Crystal record: MgPt4Ag (F-43m)

MgPt4Ag was built from CaPt4Ag (F-43m) by replacing Ca by Mg.

Our DFT code relaxed the cell in PBEsol, with our DFT code's soft PAW datasets, plane waves to 420 eV, Gaussian smearing of 0.1 eV. A copy was also relaxed with the hybrid HSE06 (our DFT code) and the machine-learned potential PET-OMat-S.

Computing times, on virtual CPUs of a shared AMD EPYC server
Method | k-points | One run
PBEsol (our DFT code) | 8×8×8 | 16 s on 1 CPU
r2SCAN (VASP) | 8×8×8 | not given
HISS (our DFT code) | 7×7×7 | 42 s on 6 CPUs
HSE06 (our DFT code) | 7×7×7 | 47 s on 6 CPUs
PET-OMat-S | n/a | under 1 s on 1 CPU
One run is the wall time to compute the 6-atom cell from scratch, at fixed geometry with those k-points, plus any analysis of its bands, orbitals and charges, which differs between methods.

A machine-learned potential finds that this structure, once disturbed, distorts and gains at least 9 meV per atom. PBEsol: This metal's phonons change too much with the k-mesh or smearing to give. HSE06 tends to make a metal's bands too wide and its moments too large, so a GGA is often nearer to measurement. The density of states is a broadened average over interpolated bands, and can be 20% or more from the value at the Fermi level itself.

data_MgPt4Ag
_symmetry_space_group_name_H-M 'F-43m'
_symmetry_Int_Tables_number 216
_cell_length_a 7.394
_cell_length_b 7.394
_cell_length_c 7.394
_cell_angle_alpha 90
_cell_angle_beta 90
_cell_angle_gamma 90
loop_
_atom_site_label
_atom_site_fract_x
_atom_site_fract_y
_atom_site_fract_z
Mg1 0 0 0
Ag1 0.25 0.25 0.25
Pt1 0.125 0.125 0.625

At 0 K, PET-OMat-S finds it unstable, with imaginary vibration at the zone centre (down to 32i cm⁻¹).

Property | PBEsol | HSE06 | PET-OMat-S
Formation energy (eV/atom) | −0.264 | −0.379 | −0.293
Volume per atom (Å³) | 16.84 | 17.07 | 17.54
Bulk modulus (GPa) | 186 | n/a | 155
Density of states at E_F (states/eV per atom) | 0.48 | 0.37 | n/a
Shear modulus (GPa) | 71 | n/a | 40
Debye temperature from elasticity (K) | 283 | n/a | 217

It has no band gap in PBEsol, and the states at the Fermi level are mainly Pt d. It has none in HISS or HSE06 either. With 11×11×11 k-points in place of 8×8×8, PBEsol gives a density of states at E_F of 0.55 states/eV per atom.